Relaxed structures: HfSnO4

One point defect at a time was put into HfSnO4: O vacancy; Hf vacancy. The perfect cell has 24 atoms. Its lattice was held, and the atoms relaxed.

A neutral O vacancy in HfSnO4 (F-43m), 24-atom cell, relaxed in PBE (VASP):
{"group": "R3m", "cell": {"a": 12.677, "c": 15.526}, "sites": [["Hf", "3a", 0, 0, 0.5088], ["Hf", "9b", 0.0067, 0.5034, 0.4987], ["O", "9b", 0.0819, 0.1638, 0.7855], ["O", "9b", 0.1649, 0.0824, 0.4685], ["O", "9b", 0.167, 0.334, 0.9586], ["O", "18c", 0.0799, 0.4124, 0.7926], ["Sn", "3a", 0, 0, 0.724], ["Sn", "9b", 0.1668, 0.3336, 0.0843]]}

A neutral Hf vacancy in HfSnO4 (F-43m), 24-atom cell, spin-polarized, relaxed in PBE (VASP):
{"group": "P-43m", "cell": {"a": 8.964}, "sites": [["Hf", "3d", 0, 0, 0.5], ["O", "4e", 0.3837, 0.3837, 0.3837], ["O", "12i", 0.1256, 0.1256, 0.3758], ["Sn", "4e", 0.2538, 0.2538, 0.2538]]}
